Relaxed structures: MgCdScN

The Cd and Mg atoms of MgCdScN were arranged in different patterns on the sites that they share. All patterns used one cell of 16 atoms with 8 of these sites, and the atoms and the lattice relaxed.

MgCdScN (P2/m), relaxed in r2SCAN (our DFT code):
{"group": "P2/m", "cell": {"a": 5.768, "b": 3.281, "c": 7.851, "beta": 103.55}, "sites": [["Cd", "2m", 0.221, 0, 0.6841], ["Mg", "2n", 0.2855, 0.5, 0.3836], ["N", "1f", 0, 0.5, 0.5], ["N", "1g", 0.5, 0, 0.5], ["Sc", "1a", 0, 0, 0], ["Sc", "1e", 0.5, 0.5, 0]]}

MgCdScN (P2/m), relaxed in PBEsol (our DFT code):
{"group": "P2/m", "cell": {"a": 5.733, "b": 3.256, "c": 7.756, "beta": 103.35}, "sites": [["Cd", "2m", 0.2217, 0, 0.684], ["Mg", "2n", 0.2856, 0.5, 0.3795], ["N", "1f", 0, 0.5, 0.5], ["N", "1g", 0.5, 0, 0.5], ["Sc", "1a", 0, 0, 0], ["Sc", "1e", 0.5, 0.5, 0]]}

MgCdScN (P2/m), relaxed in GAM (VASP):
{"group": "P2/m", "cell": {"a": 5.818, "b": 3.286, "c": 8.089, "beta": 102.54}, "sites": [["Cd", "2m", 0.2232, 0, 0.6828], ["Mg", "2n", 0.2869, 0.5, 0.3776], ["N", "1f", 0, 0.5, 0.5], ["N", "1g", 0.5, 0, 0.5], ["Sc", "1a", 0, 0, 0], ["Sc", "1e", 0.5, 0.5, 0]]}

MgCdScN (P21/m), Pm order with 56% unlike pairs, relaxed in r2SCAN (our DFT code):
{"group": "P2_1/m", "cell": {"a": 5.579, "b": 3.423, "c": 7.777, "beta": 107.77}, "sites": [["Cd", "2e", 0.4661, 0.25, 0.665], ["Mg", "2e", 0.0015, 0.25, 0.3577], ["N", "2e", 0.2108, 0.75, 0.4537], ["Sc", "2e", 0.2654, 0.25, 0.0127]]}

MgCdScN (P21/m), Pm order with 56% unlike pairs, relaxed in PBEsol (our DFT code):
{"group": "P2_1/m", "cell": {"a": 5.544, "b": 3.4, "c": 7.688, "beta": 107.72}, "sites": [["Cd", "2e", 0.4627, 0.25, 0.6644], ["Mg", "2e", 0.002, 0.75, 0.6464], ["N", "2e", 0.2118, 0.75, 0.4518], ["Sc", "2e", 0.2682, 0.25, 0.0149]]}

MgCdScN (R3m), relaxed in PBEsol (our DFT code):
{"group": "R3m", "cell": {"a": 6.39, "c": 22.926}, "sites": [["Cd", "3a", 0, 0, 0.7211], ["Cd", "9b", 0.0046, 0.5023, 0.2666], ["Mg", "3a", 0, 0, 0.2824], ["Mg", "9b", 0.1721, 0.3443, 0.0449], ["N", "3a", 0, 0, 0.0972], ["N", "9b", 0.0092, 0.5046, 0.9988], ["Sc", "3a", 0, 0, 0.4994], ["Sc", "9b", 0.1743, 0.3486, 0.823]]}

MgCdScN (R3m), relaxed in GAM (VASP):
{"group": "R3m", "cell": {"a": 6.553, "c": 23.567}, "sites": [["Cd", "3a", 0, 0, 0.2184], ["Cd", "9b", 0.0057, 0.5029, 0.7667], ["Mg", "3a", 0, 0, 0.7822], ["Mg", "9b", 0.175, 0.35, 0.5459], ["N", "3a", 0, 0, 0.5983], ["N", "9b", 0.0174, 0.5087, 0.4999], ["Sc", "3a", 0, 0, 0.9955], ["Sc", "9b", 0.1749, 0.3497, 0.3226]]}

MgCdScN (Pm), Pm order with 33% unlike pairs, relaxed in r2SCAN (our DFT code):
{"group": "Pm", "cell": {"a": 5.768, "b": 3.331, "c": 7.759, "beta": 104.34}, "sites": [["Cd", "1a", 0.2772, 0, 0.3314], ["Cd", "1b", 0.7764, 0.5, 0.331], ["Mg", "1a", 0.7107, 0, 0.6303], ["Mg", "1b", 0.2098, 0.5, 0.6301], ["N", "1a", 0.0109, 0, 0.5318], ["N", "1b", 0.5114, 0.5, 0.5334], ["Sc", "1a", 0.5016, 0, 0.0058], ["Sc", "1b", 0.0021, 0.5, 0.0064]]}

MgCdScN (Pm), Pm order with 33% unlike pairs, relaxed in PBEsol (our DFT code):
{"group": "Pm", "cell": {"a": 5.738, "b": 3.313, "c": 7.675, "beta": 104.43}, "sites": [["Cd", "1a", 0.7757, 0, 0.3298], ["Cd", "1b", 0.2777, 0.5, 0.3306], ["Mg", "1a", 0.2097, 0, 0.6314], ["Mg", "1b", 0.7115, 0.5, 0.6322], ["N", "1a", 0.5107, 0, 0.5319], ["N", "1b", 0.0097, 0.5, 0.529], ["Sc", "1a", 0.003, 0, 0.0082], ["Sc", "1b", 0.502, 0.5, 0.0068]]}
